Relaxed structures: Sc5RhPd4

In Sc5RhPd4, every Pd atom was replaced by Ni, Zn or Au. Each began in the structure of Sc5RhPd4, and the atoms and the lattice relaxed within its symmetry.

Sc5RhNi4 (P4/mmm), relaxed in PBEsol (Quantum ESPRESSO):
{"group": "P4/mmm", "cell": {"a": 3.132, "c": 15.701}, "sites": [["Ni", "2h", 0.5, 0.5, 0.0996], ["Ni", "2h", 0.5, 0.5, 0.2979], ["Rh", "1d", 0.5, 0.5, 0.5], ["Sc", "1a", 0, 0, 0], ["Sc", "2g", 0, 0, 0.1986], ["Sc", "2g", 0, 0, 0.3968]]}

Sc5RhZn4 (P4/mmm), relaxed in PBEsol (Quantum ESPRESSO):
{"group": "P4/mmm", "cell": {"a": 3.262, "c": 16.476}, "sites": [["Rh", "1d", 0.5, 0.5, 0.5], ["Sc", "1a", 0, 0, 0], ["Sc", "2g", 0, 0, 0.2029], ["Sc", "2g", 0, 0, 0.4056], ["Zn", "2h", 0.5, 0.5, 0.1014], ["Zn", "2h", 0.5, 0.5, 0.303]]}

Sc5RhAu4 (P4/mmm), relaxed in r2SCAN (VASP):
{"group": "P4/mmm", "cell": {"a": 3.342, "c": 16.888}, "sites": [["Au", "2h", 0.5, 0.5, 0.1009], ["Au", "2h", 0.5, 0.5, 0.3061], ["Rh", "1d", 0.5, 0.5, 0.5], ["Sc", "1a", 0, 0, 0], ["Sc", "2g", 0, 0, 0.2045], ["Sc", "2g", 0, 0, 0.4074]]}

Sc5RhAu4 (P4/mmm), relaxed in PBEsol (Quantum ESPRESSO):
{"group": "P4/mmm", "cell": {"a": 3.309, "c": 16.719}, "sites": [["Au", "2h", 0.5, 0.5, 0.1012], ["Au", "2h", 0.5, 0.5, 0.3064], ["Rh", "1d", 0.5, 0.5, 0.5], ["Sc", "1a", 0, 0, 0], ["Sc", "2g", 0, 0, 0.2046], ["Sc", "2g", 0, 0, 0.4078]]}

Sc5RhAu4 (P4/mmm), held on the lattice of Sc5RhPd4, relaxed in r2SCAN (VASP):
{"group": "P4/mmm", "cell": {"a": 3.28, "c": 16.421}, "sites": [["Au", "2h", 0.5, 0.5, 0.1015], ["Au", "2h", 0.5, 0.5, 0.3058], ["Rh", "1d", 0.5, 0.5, 0.5], ["Sc", "1a", 0, 0, 0], ["Sc", "2g", 0, 0, 0.2045], ["Sc", "2g", 0, 0, 0.4071]]}

Sc5RhAu4 (P4/mmm), held on the lattice of Sc5RhPd4, relaxed in PBEsol (Quantum ESPRESSO):
{"group": "P4/mmm", "cell": {"a": 3.247, "c": 16.251}, "sites": [["Au", "2h", 0.5, 0.5, 0.1018], ["Au", "2h", 0.5, 0.5, 0.306], ["Rh", "1d", 0.5, 0.5, 0.5], ["Sc", "1a", 0, 0, 0], ["Sc", "2g", 0, 0, 0.2044], ["Sc", "2g", 0, 0, 0.4073]]}
